Relaxed structures: Zr4Al2CN

One point defect at a time was put into Zr4Al2CN: N vacancy; Al vacancy; Zr-on-Al antisite. The perfect cell has 32 atoms. Its lattice was held, and the atoms relaxed.

A neutral Al vacancy in Zr4Al2CN (P-3m1), 32-atom cell, relaxed in PBEsol (Quantum ESPRESSO):
{"group": "P3m1", "cell": {"a": 6.522, "c": 14.341}, "sites": [["Al", "1b", "1/3", "2/3", 0.7475], ["Al", "3d", 0.0171, 0.5086, 0.2528], ["Al", "3d", 0.3318, 0.1659, 0.7476], ["C", "1c", "2/3", "1/3", 0.003], ["C", "3d", 0.1663, 0.3326, 0.0019], ["N", "1c", "2/3", "1/3", 0.4955], ["N", "3d", 0.1671, 0.3342, 0.4987], ["Zr", "1a", 0, 0, 0.5842], ["Zr", "1a", 0, 0, 0.9133], ["Zr", "1b", "1/3", "2/3", 0.0889], ["Zr", "1b", "1/3", "2/3", 0.4133], ["Zr", "3d", 0.3316, 0.1658, 0.4118], ["Zr", "3d", 0.3351, 0.1676, 0.0902], ["Zr", "3d", 0.5001, 0.0003, 0.9133], ["Zr", "3d", 0.5003, 0.0005, 0.5844]]}

A neutral Zr-on-Al antisite in Zr4Al2CN (P-3m1), 32-atom cell, relaxed in PBEsol (Quantum ESPRESSO):
{"group": "P3m1", "cell": {"a": 6.522, "c": 14.341}, "sites": [["Al", "1c", "2/3", "1/3", 0.7476], ["Al", "3d", 0.1645, 0.3291, 0.7475], ["Al", "3d", 0.3178, 0.1589, 0.2526], ["C", "1a", 0, 0, 0.9969], ["C", "3d", 0.5003, 0.0005, 0.9974], ["N", "1a", 0, 0, 0.5036], ["N", "3d", 0.501, 0.002, 0.5024], ["Zr", "1b", "1/3", "2/3", 0.2508], ["Zr", "1b", "1/3", "2/3", 0.5897], ["Zr", "1b", "1/3", "2/3", 0.9091], ["Zr", "1c", "2/3", "1/3", 0.0907], ["Zr", "1c", "2/3", "1/3", 0.4114], ["Zr", "3d", 0.1656, 0.3312, 0.0854], ["Zr", "3d", 0.167, 0.334, 0.4165], ["Zr", "3d", 0.3346, 0.1673, 0.9101], ["Zr", "3d", 0.335, 0.1675, 0.5881]]}
